Relaxed structures: Pb2NbZrO6

Biaxial strain was applied to Pb2NbZrO6 in the (001) plane. Positive strain is tensile. The atoms and the rest of the lattice relaxed, so that the only stress is the imposed one.

Pb2NbZrO6 (P4/mmm), -1.5% biaxial strain in the (001) plane, relaxed in PBE (VASP):
{"group": "P4/mmm", "cell": {"a": 4.074, "c": 8.368}, "sites": [["Nb", "1c", 0.5, 0.5, 0], ["O", "2e", 0, 0.5, 0.5], ["O", "2f", 0, 0.5, 0], ["O", "2h", 0.5, 0.5, 0.2437], ["Pb", "2g", 0, 0, 0.2511], ["Zr", "1d", 0.5, 0.5, 0.5]]}

Pb2NbZrO6 (P4/mmm), -3% biaxial strain in the (001) plane, relaxed in PBE (VASP):
{"group": "P4/mmm", "cell": {"a": 4.012, "c": 8.465}, "sites": [["Nb", "1c", 0.5, 0.5, 0], ["O", "2e", 0, 0.5, 0.5], ["O", "2f", 0, 0.5, 0], ["O", "2h", 0.5, 0.5, 0.2439], ["Pb", "2g", 0, 0, 0.2511], ["Zr", "1d", 0.5, 0.5, 0.5]]}

Pb2NbZrO6 (P4/mmm), -4.5% biaxial strain in the (001) plane, relaxed in PBE (VASP):
{"group": "P4/mmm", "cell": {"a": 3.95, "c": 8.572}, "sites": [["Nb", "1c", 0.5, 0.5, 0], ["O", "2e", 0, 0.5, 0.5], ["O", "2f", 0, 0.5, 0], ["O", "2h", 0.5, 0.5, 0.2442], ["Pb", "2g", 0, 0, 0.2511], ["Zr", "1d", 0.5, 0.5, 0.5]]}

Pb2NbZrO6 (P4/mmm), -4.5% biaxial strain in the (001) plane, other dimensions held, relaxed in PBE (VASP):
{"group": "P4/mmm", "cell": {"a": 3.95, "c": 8.278}, "sites": [["Nb", "1c", 0.5, 0.5, 0], ["O", "2e", 0, 0.5, 0.5], ["O", "2f", 0, 0.5, 0], ["O", "2h", 0.5, 0.5, 0.2446], ["Pb", "2g", 0, 0, 0.2516], ["Zr", "1d", 0.5, 0.5, 0.5]]}
